Cs2CuCrO4 (Cmc21)

The starting structure is that of Cs2LiVO4 (Cmc21), with V replaced by Cr, and Li replaced by Cu.

Method
VASP relaxed the atoms and the lattice in PBE+U, with PBE PAW potentials (O, Cr_pv, Cu, Cs_sv), a 520 eV cutoff, Gaussian smearing of 0.05 eV, U = 3.7 eV on Cr d and 4×4×3 k-points along the computed cell's own vectors. r2SCAN was run once at that geometry, with no U, from the same starting spins. Its potential for Cr has the 3p shell in the core. The spins are collinear and spin–orbit coupling is left out, so no moment has an orbital part. An atom's moment is the part within a sphere round it, so the atoms' moments needn't add up to the cell's. In a test, such moments on V to Ni lay typically 0.2 to 0.4 μB from measured ordered moments. In a test, a search of spin orders like the one below ended with antiparallel spins for three in four known antiferromagnets, and with parallel ones for seven in eight ferromagnets.

Computing times, on virtual CPUs of a shared server
Method | k-points | Work | Runs | Total CPU time
PBE+U (VASP) | 4×4×3 | 1 cell of 16 atoms, relaxed | 5 | 64 min
r2SCAN (VASP) | 4×4×3 | 1 cell of 16 atoms, fixed geometry | 1 | 47 min
A total includes any relaxation, mostly from another method's geometry, and further runs for band edges, spin states, other properties or references, whose cells and meshes can differ.

The PBE+U formation energy is against the pure elements, each relaxed by the same method but with no U on Cr. It includes the fitted corrections of Wang et al. (2021) that the Materials Project uses: −0.687 eV for each O and −1.999 eV for each Cr. In a test on known compounds, such values lay typically 0.05 eV per atom from measured enthalpies, and over 0.18 in one case of ten. It doesn't show whether the crystal is stable against other compounds.

Structure
The crystal is orthorhombic (Cmc21). Its 16-atom cell in extended XYZ format, in Å:
16
Lattice="3.049 -6.3602 0 3.049 6.3602 0 0 0 8.2947" pbc="T T T"
O 4.462 2.039 6.542
O 1.636 -2.039 2.395
O 3.049 1.747 0.718
O 3.049 -1.747 4.865
O 1.636 2.039 6.542
O 4.462 -2.039 2.395
O 3.049 -4.279 3.587
O 3.049 4.279 7.734
Cr 3.049 -2.528 3.298
Cr 3.049 2.528 7.445
Cu 3.049 3.796 1.464
Cu 3.049 -3.796 5.612
Cs 3.049 1.303 3.818
Cs 3.049 -1.303 7.965
Cs 3.049 5.405 4.896
Cs 3.049 -5.405 0.748

Spin moments in μB, in the same order of atoms:
PBE+U: −0.05 −0.05 −0.04 −0.04 −0.05 −0.05 −0.03 −0.03 1.29 1.29 −0.14 −0.14 0.00 0.00 0.00 0.00
r2SCAN: −0.04 −0.04 −0.03 −0.03 −0.04 −0.04 −0.02 −0.02 1.22 1.22 −0.14 −0.14 0.00 0.00 0.00 0.00

Results
Net spin moment of the 16-atom cell: PBE+U gives 2.00 μB, r2SCAN gives 2.00 μB
Formation energy: PBE+U gives −1.693 eV/atom
Volume: PBE+U gives 20.11 Å³ per atom

In PBE+U the state given has parallel spins, and a gap at the computed k-points. Its spins started with sizes of 4 μB on Cr and 1 μB on Cu. The crystal was first relaxed from a start with parallel spins, and one other pattern of signs was then tried at that geometry. The first state is the one given. The other had antiparallel spins that cancel, and lay 12 meV per atom of Cr above it. An order that wasn't tried may lie lower. The relaxation kept the symmetry of the atoms and their starting spins. Any distortions of under 0.02 Å were then averaged out.